C4H10F4SiS2 (P21/c)

C4H10F4SiS2 was modelled from C4H10F4GeS2 (P21/c) by replacing Ge by Si.

Method
We optimised the atoms and lattice with plane-wave HSE06+D3 in VASP, keeping the symmetry. We then ran G0W0@r2SCAN (VASP) on the result.

Computing times, on virtual CPUs of a shared AMD EPYC server
Method | k-points | One run
HSE06+D3 (VASP) | 3×2×2 | not given
r2SCAN+D3(BJ) (our DFT code) | 3×2×2 | 1.9 min on 2 CPUs
MGGAC (VASP) | 3×2×2 | not given
r2SCAN+rVV10+SOC (our DFT code) | 3×2×2 | 51 s on 8 CPUs
SCAN0 (VASP) | 2×1×1 | not given
G0W0@r2SCAN (VASP) | 2×1×1 | not given
One run is the wall time to compute the 84-atom cell from scratch, at fixed geometry with those k-points, plus any analysis of its bands, orbitals and charges, which differs between methods. Semilocal runs correct the energies, forces and stresses of HSE06+D3 (VASP) for a coarse k-mesh, and a single run's time leaves them out.

The G0W0@r2SCAN gap is rough, as its basis and k-mesh aren't fully converged. HSE06+D3 (VASP): In tests on layered crystals, this functional mostly had a layer's own lattice within 1%, but put the layers 2 to 3% too far apart. The HSE06+D3 k-mesh is coarse, which can put its gap about 0.05 eV off.

Structure
The crystal is monoclinic, P21/c (No. 14), with a = 7.089 Å, b = 11.175 Å, c = 11.924 Å, β = 116.3°. Its sites are H 4e (0.303, 0.6830, 0.1417), 4e (0.530, 0.1553, 0.4308), 4e (0.308, 0.5381, 0.0825), 4e (0.687, 0.4282, 0.1647), 4e (0.119, 0.9417, 0.1808), 4e (0.010, 0.5203, 0.1667), 4e (0.195, 0.1256, 0.3897), 4e (0.630, 0.1443, 0.0085), 4e (0.832, 0.0417, 0.0233), 4e (0.692, 0.0228, 0.1149); C 4e (0.598, 0.1166, 0.3735), 4e (0.220, 0.9929, 0.2637), 4e (0.094, 0.0733, 0.3078), 4e (0.757, 0.0876, 0.0728); F 4e (0.092, 0.1689, 0.0042), 4e (0.404, 0.2935, 0.1008), 4e (0.053, 0.3694, 0.0629), 4e (0.305, 0.3140, 0.2707); S 4e (0.399, 0.0746, 0.2235), 4e (0.060, 0.6814, 0.3065); Si 4e (0.206, 0.2551, 0.1292).

Properties
Method | Band gap (eV) | Volume per atom (Å³) | Harmonic-mean electron mass (m_e)
HSE06+D3 | 6.68 | 10.08 | 1.366
G0W0@r2SCAN | 8.49 | n/a | n/a

In HSE06+D3 the gap is nearly direct. Local-orbital LDA in the program CP2K disagrees on the volume per atom, giving 9.03 Å³.

Stability
At 0 K, rVV10 in our DFT code finds no imaginary vibration at the zone centre.